Cubic MoCoIrGe from first principles

MoCoIrGe was modelled from MoMnIrGe (F-43m) by replacing Mn by Co.

How was it computed?
We optimised the atoms and lattice with plane-wave r2SCAN in our DFT code, keeping the symmetry. We then ran PBEsol+SOC (VASP) on the result. For comparison we relaxed it with PBEsol (our DFT code).

Computing times, on virtual CPUs of a shared AMD EPYC server
Method | k-points | One run
r2SCAN (our DFT code) | 11×11×11 | 32 s on 1 CPU
PBEsol (our DFT code) | 11×11×11 | 21 s on 1 CPU
PBEsol+SOC (VASP) | 11×11×11 | not given
rSCAN (GPAW) | 11×11×11 | not given
OFR2 (VASP) | 11×11×11 | not given
RPA@PBEsol (VASP) | n/a | not given
One run is the wall time to compute the 4-atom cell from scratch, at fixed geometry with those k-points, plus any analysis of its bands, orbitals and charges, which differs between methods. The RPA's time for a cell covers about twenty starts of its program, on the primitive cell and several k-meshes, which count as one run.

The properties listed below are for a state with no moment on Co. The density of states is a broadened average over interpolated bands, and can be 20% or more from the value at the Fermi level itself.

Where are the atoms?
The crystal is cubic (F-43m). Its primitive cell in POSCAR format:
MoCoIrGe
1.0
2.9859 -2.1114 -2.1114
0 0 -4.2227
2.9859 2.1114 -2.1114
Co Ge Mo Ir
1 1 1 1
Direct
0.75 0.75 0.75
0.25 0.25 0.25
0 0 0
0.5 0.5 0.5

What is known of its stability?
At 0 K, PBEsol finds no imaginary vibration at the zone centre. In r2SCAN it is unstable against its elements. The RPA's numerical error is about 5 meV per atom in a crystal with a clear gap and 15 in one without (40 in a magnetic metal), or at times three times that, so it doesn't resolve smaller differences. Its formation energies count from magnetic elements whose own energies can be 0.1 to 0.2 eV per atom off. In RPA@PBEsol (VASP), at the r2SCAN geometry and so with some strain energy, this crystal's formation energy from the elements is −0.040 eV/atom.

What does the calculation predict?
Formation energy (eV/atom): r2SCAN gives 0.028, PBEsol gives −0.061
Volume per atom (Å³): r2SCAN gives 13.31, PBEsol gives 13.17
Bulk modulus (GPa): r2SCAN gives 268, PBEsol gives 272
Density of states at E_F (states/eV per atom): r2SCAN gives 0.44, PBEsol gives 0.72, PBEsol+SOC gives 0.75
Shear modulus (GPa): r2SCAN gives 87, PBEsol gives 67
Debye temperature from elasticity (K): r2SCAN gives 364, PBEsol gives 319

It has no band gap in r2SCAN, and the states at the Fermi level are mainly Co d, Mo d and Ir d. The hybrid HSE06 in our DFT code has no result, as its electronic state failed the program's own checks. The hybrid HISS in our DFT code has no result, as its electronic state failed the program's own checks.